Relaxed structures: LaNiGe

One point defect at a time was put into LaNiGe: Ni vacancy; La vacancy. The perfect cell has 24 atoms. Its lattice was held, and the atoms relaxed.

LaNiGe (P63/mmc), relaxed in LDA (VASP):
{"group": "P6_3/mmc", "cell": {"a": 4.073, "c": 8.375}, "sites": [["Ge", "2c", "1/3", "2/3", 0.25], ["La", "2a", 0, 0, 0], ["Ni", "2d", "1/3", "2/3", 0.75]]}

A neutral Ni vacancy in LaNiGe (P63/mmc), 24-atom cell, relaxed in r2SCAN (our DFT code):
{"group": "P-6m2", "cell": {"a": 8.266, "c": 8.62}, "sites": [["Ge", "1b", 0, 0, 0.5], ["Ge", "1e", "2/3", "1/3", 0], ["Ge", "3j", 0.175, 0.35, 0], ["Ge", "3k", 0.5015, 0.003, 0.5], ["La", "2h", "1/3", "2/3", 0.2561], ["La", "6n", 0.333, 0.1665, 0.2468], ["Ni", "1f", "2/3", "1/3", 0.5], ["Ni", "3j", 0.5019, 0.0037, 0], ["Ni", "3k", 0.1669, 0.3338, 0.5]]}

A neutral Ni vacancy in LaNiGe (P63/mmc), 24-atom cell, relaxed in PBEsol (our DFT code):
{"group": "P-6m2", "cell": {"a": 8.211, "c": 8.428}, "sites": [["Ge", "1b", 0, 0, 0.5], ["Ge", "1e", "2/3", "1/3", 0], ["Ge", "3j", 0.1731, 0.3463, 0], ["Ge", "3k", 0.5011, 0.0021, 0.5], ["La", "2h", "1/3", "2/3", 0.2554], ["La", "6n", 0.3332, 0.1666, 0.2481], ["Ni", "1f", "2/3", "1/3", 0.5], ["Ni", "3j", 0.5017, 0.0034, 0], ["Ni", "3k", 0.1668, 0.3336, 0.5]]}

A neutral Ni vacancy in LaNiGe (P63/mmc), 24-atom cell, relaxed in LDA (VASP):
{"group": "P-6m2", "cell": {"a": 8.146, "c": 8.375}, "sites": [["Ge", "1b", 0, 0, 0.5], ["Ge", "1e", "2/3", "1/3", 0], ["Ge", "3j", 0.1724, 0.3449, 0], ["Ge", "3k", 0.5009, 0.0019, 0.5], ["La", "2h", "1/3", "2/3", 0.255], ["La", "6n", 0.3333, 0.1666, 0.2485], ["Ni", "1f", "2/3", "1/3", 0.5], ["Ni", "3j", 0.5015, 0.003, 0], ["Ni", "3k", 0.1668, 0.3337, 0.5]]}

A neutral La vacancy in LaNiGe (P63/mmc), 24-atom cell, relaxed in r2SCAN (our DFT code):
{"group": "P-3m1", "cell": {"a": 8.266, "c": 8.62}, "sites": [["Ge", "2d", "1/3", "2/3", 0.2482], ["Ge", "6i", 0.1657, 0.3315, 0.7485], ["La", "1b", 0, 0, 0.5], ["La", "3e", 0, 0.5, 0], ["La", "3f", 0, 0.5, 0.5], ["Ni", "2d", "1/3", "2/3", 0.7629], ["Ni", "6i", 0.1667, 0.3334, 0.2536]]}

A neutral La vacancy in LaNiGe (P63/mmc), 24-atom cell, relaxed in PBEsol (our DFT code):
{"group": "P-3m1", "cell": {"a": 8.211, "c": 8.428}, "sites": [["Ge", "2d", "1/3", "2/3", 0.2491], ["Ge", "6i", 0.1646, 0.3292, 0.75], ["La", "1b", 0, 0, 0.5], ["La", "3e", 0, 0.5, 0], ["La", "3f", 0, 0.5, 0.5], ["Ni", "2d", "1/3", "2/3", 0.7657], ["Ni", "6i", 0.1673, 0.3346, 0.2534]]}

A neutral La vacancy in LaNiGe (P63/mmc), 24-atom cell, relaxed in LDA (VASP):
{"group": "P-3m1", "cell": {"a": 8.146, "c": 8.375}, "sites": [["Ge", "2d", "1/3", "2/3", 0.2498], ["Ge", "6i", 0.1644, 0.3288, 0.7502], ["La", "1b", 0, 0, 0.5], ["La", "3e", 0, 0.5, 0], ["La", "3f", 0, 0.5, 0.5], ["Ni", "2d", "1/3", "2/3", 0.7678], ["Ni", "6i", 0.1674, 0.3349, 0.2532]]}
